Tetragonal Tl2MoBr5I from first principles

This crystal was modelled from Rb2MoBr5I (I4mm) by replacing Rb by Tl.

How was it computed?
VASP relaxed the cell in r2SCAN, with PBE PAW potentials (Br, Mo_sv, I, Tl_d), a 450 eV cutoff, Gaussian smearing of 0.1 eV. A copy was also relaxed with PBEsol (GPAW).

Computing times, on virtual CPUs of a shared Intel Xeon server
Method | k-points | One run
r2SCAN (VASP) | 6×6×6 | not given
r2SCAN (GPAW) | 6×6×6 | 9.2 min on 8 CPUs
PBEsol (GPAW) | 6×6×6 | 2.6 min on 6 CPUs
mBEEF (VASP) | 6×6×6 | not given
HSE06 (VASP) | 4×4×4 | not given
PBEsol+DMFT (w2dynamics) | 6×6×6 | not given
One run is the wall time to compute the 9-atom cell from scratch, at fixed geometry with those k-points, plus any analysis of its bands, orbitals and charges, which differs between methods. DMFT's k-points and times are for primitive cells, which can have fewer atoms, and one run covers its bands and all the iterations of its loop.

A machine-learned potential finds that this structure, once disturbed, distorts and gains at least 6 meV per atom. r2SCAN tends to overstate a metal's moments. r2SCAN often misses the gap of magnetic compounds like this one. The formation energy's elemental references include the Br2 molecule and the I2 molecule. The density of states is a broadened average over interpolated bands, and can be 20% or more from the value at the Fermi level itself. Bulk Tl2MoBr5I was computed with parallel spins. At its relaxed geometry under PBEsol, one antiparallel start ends about 40 meV per magnetic atom higher, and no other order was tried.

Where are the atoms?
The crystal is tetragonal (I4mm). Its primitive cell in JSON:
{"lattice_angstrom": [[-3.6325, 3.6325, 5.6326], [3.6325, -3.6325, 5.6326], [3.6325, 3.6325, -5.6326]], "species": ["Br", "Br", "Br", "Br", "Br", "Tl", "Tl", "Mo", "I"], "fractional": [[0.0257, 0.0257, 0.0], [0.5046, 0.5046, 0.4916], [0.5046, 0.013, 0.0], [0.013, 0.013, 0.5084], [0.013, 0.5046, 0.0], [0.4768, 0.9768, 0.5], [0.9768, 0.4768, 0.5], [0.2558, 0.2558, 0.0], [0.5029, 0.5029, 0.0]]}

What does the calculation predict?
Formation energy (eV/atom): r2SCAN gives −0.920, PBEsol gives −0.758
Spin moment per atom (μB): r2SCAN gives 0.22, PBEsol gives 0.22
Volume per atom (Å³): r2SCAN gives 33.03, PBEsol gives 31.03
Density of states at E_F (states/eV per atom): r2SCAN gives 0.40, PBEsol gives 0.54

It has no band gap in r2SCAN, and the states at the Fermi level are mainly Mo d and Br p. Dynamical mean-field theory (PBEsol+DMFT in w2dynamics; U = 3.7 eV and J = 0.53 eV on Mo d; a static U of 3 eV on Br p and 3 eV on I p) describes the paramagnet at 600 K. Such results depend on U and J, and some true Mott insulators stay metals. The paramagnet is a metal whose quasiparticles are damped, so its mass enhancement is rough. It has a mass enhancement of 3.0 and unscreened d moments of up to 1.9 μB.

What is known of its stability?
At 0 K, the machine-learned potential SevenNet-l3i5 finds a vibration that is very soft or unstable.